Relaxed structures: CuAlSe2

In CuAlSe2, one Cu atom in 16 was replaced by Ni or Pd. All runs used one cell of 64 atoms, in which the atoms and the lattice relaxed.

Ni substituting for Cu in CuAlSe2 (I-42d), 1 in 16, spin-polarized, relaxed in HSE06:
{"group": "I-4", "cell": {"a": 11.291, "c": 22.026}, "sites": [["Al", "2a", 0, 0, 0], ["Al", "2b", 0, 0, 0.5], ["Al", "4f", 0, 0.5, 0.5004], ["Al", "8g", 0.0002, 0.7501, 0.6256], ["Al", "8g", 0.0002, 0.75, 0.1247], ["Al", "8g", 0.2486, 0.2513, 0.2497], ["Cu", "2c", 0, 0.5, 0.25], ["Cu", "4e", 0, 0, 0.2498], ["Cu", "8g", 0.0001, 0.2501, 0.3754], ["Cu", "8g", 0.0008, 0.2508, 0.8743], ["Cu", "8g", 0.2495, 0.7496, 0.9998], ["Ni", "2d", 0, 0.5, 0.75], ["Se", "8g", 0.1213, 0.3751, 0.5631], ["Se", "8g", 0.1214, 0.375, 0.0622], ["Se", "8g", 0.1214, 0.8746, 0.5625], ["Se", "8g", 0.1221, 0.8752, 0.0625], ["Se", "8g", 0.1245, 0.6278, 0.1872], ["Se", "8g", 0.1247, 0.1287, 0.1873], ["Se", "8g", 0.1253, 0.1277, 0.6875], ["Se", "8g", 0.1254, 0.6295, 0.6889]]}

Ni substituting for Cu in CuAlSe2 (I-42d), 1 in 16, spin-polarized, relaxed in PBEsol:
{"group": "I-4", "cell": {"a": 11.123, "c": 21.972}, "sites": [["Al", "2a", 0, 0, 0], ["Al", "2b", 0, 0, 0.5], ["Al", "4f", 0, 0.5, 0.5004], ["Al", "8g", 0.0002, 0.75, 0.1248], ["Al", "8g", 0.0006, 0.7495, 0.6261], ["Al", "8g", 0.2488, 0.7491, 0.2503], ["Cu", "2c", 0, 0.5, 0.25], ["Cu", "4e", 0, 0, 0.2497], ["Cu", "8g", 0.0002, 0.2499, 0.3756], ["Cu", "8g", 0.0017, 0.2519, 0.8738], ["Cu", "8g", 0.2491, 0.7494, 0.9996], ["Ni", "2d", 0, 0.5, 0.75], ["Se", "8g", 0.1228, 0.8748, 0.3126], ["Se", "8g", 0.1229, 0.3761, 0.8099], ["Se", "8g", 0.1231, 0.3753, 0.3128], ["Se", "8g", 0.1238, 0.875, 0.8128], ["Se", "8g", 0.1246, 0.1273, 0.9373], ["Se", "8g", 0.1247, 0.6259, 0.9368], ["Se", "8g", 0.1252, 0.6261, 0.4378], ["Se", "8g", 0.1259, 0.1261, 0.4375]]}

Ni substituting for Cu in CuAlSe2 (I-42d), 1 in 16, spin-polarized, relaxed in r2SCAN:
{"group": "I-4", "cell": {"a": 11.205, "c": 22.016}, "sites": [["Al", "2a", 0, 0, 0], ["Al", "2b", 0, 0, 0.5], ["Al", "4f", 0, 0.5, 0.5004], ["Al", "8g", 0.0002, 0.75, 0.6258], ["Al", "8g", 0.0002, 0.75, 0.1247], ["Al", "8g", 0.2487, 0.7487, 0.2503], ["Cu", "2c", 0, 0.5, 0.25], ["Cu", "4e", 0, 0, 0.2497], ["Cu", "8g", 0.0001, 0.2501, 0.3755], ["Cu", "8g", 0.0012, 0.2512, 0.874], ["Cu", "8g", 0.2494, 0.7495, 0.9997], ["Ni", "2d", 0, 0.5, 0.75], ["Se", "8g", 0.1235, 0.3752, 0.5632], ["Se", "8g", 0.1235, 0.375, 0.0622], ["Se", "8g", 0.1235, 0.8744, 0.5625], ["Se", "8g", 0.1244, 0.8753, 0.0626], ["Se", "8g", 0.1245, 0.6257, 0.1872], ["Se", "8g", 0.1247, 0.1265, 0.1872], ["Se", "8g", 0.1249, 0.6269, 0.6894], ["Se", "8g", 0.1253, 0.1255, 0.6875]]}

Pd substituting for Cu in CuAlSe2 (I-42d), 1 in 16, spin-polarized, relaxed in HSE06:
{"group": "I-4", "cell": {"a": 11.329, "c": 21.975}, "sites": [["Al", "2a", 0, 0, 0], ["Al", "2b", 0, 0, 0.5], ["Al", "4f", 0, 0.5, 0.5011], ["Al", "8g", 0.0004, 0.7494, 0.1243], ["Al", "8g", 0.001, 0.7515, 0.6259], ["Al", "8g", 0.2455, 0.2543, 0.2491], ["Cu", "2c", 0, 0.5, 0.25], ["Cu", "4e", 0, 0, 0.2494], ["Cu", "8g", 0.0003, 0.7498, 0.3759], ["Cu", "8g", 0.0007, 0.2497, 0.8745], ["Cu", "8g", 0.2486, 0.2509, 0.5006], ["Pd", "2d", 0, 0.5, 0.75], ["Se", "8g", 0.1205, 0.375, 0.564], ["Se", "8g", 0.121, 0.375, 0.0616], ["Se", "8g", 0.1215, 0.8751, 0.5622], ["Se", "8g", 0.1219, 0.8747, 0.0621], ["Se", "8g", 0.1231, 0.6261, 0.1868], ["Se", "8g", 0.124, 0.1295, 0.1869], ["Se", "8g", 0.1255, 0.127, 0.6875], ["Se", "8g", 0.1319, 0.6352, 0.6878]]}

Pd substituting for Cu in CuAlSe2 (I-42d), 1 in 16, spin-polarized, relaxed in PBEsol:
{"group": "I-4", "cell": {"a": 11.156, "c": 21.967}, "sites": [["Al", "2a", 0, 0, 0], ["Al", "2b", 0, 0, 0.5], ["Al", "4f", 0, 0.5, 0.5006], ["Al", "8g", 0.0001, 0.7494, 0.1247], ["Al", "8g", 0.0015, 0.7509, 0.626], ["Al", "8g", 0.2466, 0.7467, 0.2502], ["Cu", "2c", 0, 0.5, 0.25], ["Cu", "4e", 0, 0, 0.2496], ["Cu", "8g", 0.0005, 0.2494, 0.875], ["Cu", "8g", 0.0006, 0.7501, 0.3758], ["Cu", "8g", 0.2484, 0.2511, 0.5005], ["Pd", "2d", 0, 0.5, 0.75], ["Se", "8g", 0.1213, 0.3765, 0.3132], ["Se", "8g", 0.1228, 0.8747, 0.3124], ["Se", "8g", 0.1243, 0.8754, 0.8128], ["Se", "8g", 0.1249, 0.1264, 0.4378], ["Se", "8g", 0.1251, 0.6251, 0.9364], ["Se", "8g", 0.1253, 0.6261, 0.4382], ["Se", "8g", 0.1255, 0.1265, 0.9379], ["Se", "8g", 0.1289, 0.368, 0.8129]]}

Pd substituting for Cu in CuAlSe2 (I-42d), 1 in 16, spin-polarized, relaxed in r2SCAN:
{"group": "I-4", "cell": {"a": 11.242, "c": 21.994}, "sites": [["Al", "2a", 0, 0, 0], ["Al", "2b", 0, 0, 0.5], ["Al", "4f", 0, 0.5, 0.5009], ["Al", "8g", 0.0002, 0.7494, 0.1245], ["Al", "8g", 0.0012, 0.7515, 0.6259], ["Al", "8g", 0.246, 0.254, 0.2494], ["Cu", "2c", 0, 0.5, 0.25], ["Cu", "4e", 0, 0, 0.2495], ["Cu", "8g", 0.0005, 0.7498, 0.3758], ["Cu", "8g", 0.001, 0.2497, 0.8748], ["Cu", "8g", 0.2484, 0.2509, 0.5006], ["Pd", "2d", 0, 0.5, 0.75], ["Se", "8g", 0.1226, 0.3749, 0.5638], ["Se", "8g", 0.1231, 0.624, 0.1868], ["Se", "8g", 0.1233, 0.3749, 0.0617], ["Se", "8g", 0.1238, 0.8753, 0.5622], ["Se", "8g", 0.1239, 0.8746, 0.0621], ["Se", "8g", 0.1244, 0.1271, 0.187], ["Se", "8g", 0.1251, 0.8746, 0.3124], ["Se", "8g", 0.1324, 0.633, 0.6872]]}
